Relaxed structures: CdGa4As4Se

One point defect at a time was put into CdGa4As4Se: Cd-on-Ga antisite (site 1 of 4); Ga-on-As antisite (site 3 of 4). The perfect cell has 30 atoms. Its lattice was held, and the atoms relaxed.

CdGa4As4Se (Cm), relaxed in PBE (VASP):
{"group": "Cm", "cell": {"a": 7.105, "b": 4.105, "c": 17.185, "beta": 97.94}, "sites": [["As", "2a", 0.0484, 0.5, 0.6449], ["As", "2a", 0.1502, 0, 0.4505], ["As", "2a", 0.2517, 0.5, 0.2561], ["As", "2a", 0.4465, 0.5, 0.8392], ["Cd", "2a", 0.498, 0.5, 0.9931], ["Ga", "2a", 0.0971, 0.5, 0.7917], ["Ga", "2a", 0.199, 0, 0.5972], ["Ga", "2a", 0.3009, 0.5, 0.4029], ["Ga", "2a", 0.4028, 0, 0.2095], ["Se", "2a", 0.3554, 0, 0.0649]]}

A neutral Cd-on-Ga antisite (site 1 of 4) in CdGa4As4Se (Cm), 30-atom cell, spin-polarized, relaxed in PBE (VASP):
30
Lattice="6.1535 -3.5527 -0.0013 6.1557 3.5565 -0.0007 -2.0539 1.1858 17.0209" pbc="T T T"
Se 2.086 -1.204 1.108
Se 6.119 -1.205 1.124
Se 4.106 2.413 1.124
Ga 2.051 -1.184 3.56
Ga 6.146 -1.185 3.575
Ga 4.101 2.379 3.575
As 2.051 1.182 4.347
As 6.157 1.189 4.347
As 4.098 -2.366 4.365
Ga 2.053 1.178 6.845
Ga 6.162 1.189 6.844
Ga 4.097 -2.366 6.858
As -0.002 0.001 7.647
As 4.115 0.006 7.64
As 8.208 -0.011 7.64
Ga 4.103 0.001 10.143
Ga 8.207 0.002 10.142
Ga 0.001 -0.001 10.153
As 2.06 -1.189 10.866
As 6.158 -1.183 10.966
As 4.106 2.368 10.967
Cd 2.035 -1.175 13.516
Ga 6.146 -1.174 13.481
Ga 4.092 2.373 13.482
As 4.21 -2.431 14.315
As 6.041 1.126 14.329
As 2.048 1.315 14.33
Cd -2.015 1.163 16.916
Cd 2.052 1.246 16.924
Cd 6.103 1.156 16.924

A neutral Ga-on-As antisite (site 3 of 4) in CdGa4As4Se (Cm), 30-atom cell, relaxed in PBE (VASP):
30
Lattice="6.1535 -3.5527 -0.0013 6.1557 3.5565 -0.0007 -2.0539 1.1858 17.0209" pbc="T T T"
Se 2.048 -1.183 1.094
Se 6.161 -1.188 1.094
Se 4.111 2.368 1.095
Ga 2.039 -1.177 3.586
Ga 6.151 -1.191 3.586
Ga 4.109 2.377 3.587
As 4.093 -2.363 4.378
As 2.056 1.19 4.38
As 6.153 1.181 4.379
Ga 4.114 -2.376 6.91
Ga 2.03 1.181 6.916
Ga 6.148 1.208 6.915
Ga -0.003 0.002 7.629
As 4.098 0.001 7.631
As 8.204 0.007 7.63
Ga 4.102 0.001 10.118
Ga 8.205 0.004 10.117
Ga 0 0 10.202
As 2.059 -1.189 10.956
As 6.153 -1.175 10.954
As 4.096 2.368 10.955
Ga 2.044 -1.18 13.467
Ga 6.153 -1.185 13.467
Ga 4.105 2.373 13.468
As 4.104 -2.37 14.267
As 2.048 1.185 14.274
As 6.154 1.191 14.274
Cd 4.1 -2.367 16.898
Cd 2.052 1.183 16.911
Cd 6.157 1.188 16.911
